Crystal record: SrIrRhB2 (F222)

SrIrRhB2 was derived from SrIr2B2 (Fddd) by making a 1 + 1 superlattice of Ir and Rh (100) planes.

Method
r2SCAN: meta-GGA DFT (VASP), gave the structure
PBEsol: plane-wave DFT (GPAW), relaxed for itself
SevenNet-l3i5: machine-learned potential, relaxed for itself

Computing times, on virtual CPUs of a shared Intel Xeon server
Method | k-points | One run
r2SCAN (VASP) | 7×7×7 | not given
r2SCAN (GPAW) | 7×7×7 | 6 min on 8 CPUs
PBEsol (GPAW) | 7×7×7 | 3.4 min on 4 CPUs
OFR2 (VASP) | 7×7×7 | not given
SCAN (VASP) | 7×7×7 | not given
SevenNet-l3i5 | n/a | under 1 s on 1 CPU
PBEsol+DMFT (w2dynamics) | 8×8×8 | not given
One run is the wall time to compute the 10-atom cell from scratch, at fixed geometry with those k-points, plus any analysis of its bands, orbitals and charges, which differs between methods. DMFT's k-points and times are for primitive cells, which can have fewer atoms, and one run covers its bands and all the iterations of its loop.

The density of states is a broadened average over interpolated bands, and can be 20% or more from the value at the Fermi level itself.

Properties
Formation energy (eV/atom): r2SCAN gives −0.697, PBEsol gives −0.578, SevenNet-l3i5 gives −0.611
Volume per atom (Å³): r2SCAN gives 15.26, PBEsol gives 15.00, SevenNet-l3i5 gives 15.59
Bulk modulus (GPa): SevenNet-l3i5 gives 145
Density of states within 0.4 eV of E_F (states/eV per atom): r2SCAN gives 0.20, PBEsol gives 0.21

It has no band gap in r2SCAN. Dynamical mean-field theory (PBEsol+DMFT in w2dynamics; U = 4.5 eV and J = 0.67 eV on Rh d) describes the paramagnet at 600 K. Such results depend on U and J. The paramagnet is a Fermi liquid. It has a mass enhancement of 1.0 and no large unscreened d moment.

Stability
At 0 K, SevenNet-l3i5 finds no imaginary vibration in a supercell of 80 atoms.

Structure
data_SrIrRhB2
_symmetry_space_group_name_H-M 'F222'
_symmetry_Int_Tables_number 22
_cell_length_a 6.06
_cell_length_b 9.43
_cell_length_c 10.683
_cell_angle_alpha 90
_cell_angle_beta 90
_cell_angle_gamma 90
loop_
_atom_site_label
_atom_site_fract_x
_atom_site_fract_y
_atom_site_fract_z
B1 0.25 0.0739 0.25
B2 0 0.1703 0
Sr1 0.25 0.25 0.75
Sr2 0 0 0.5
Rh1 0.25 0.25 0.1195
Ir1 0 0 0.1313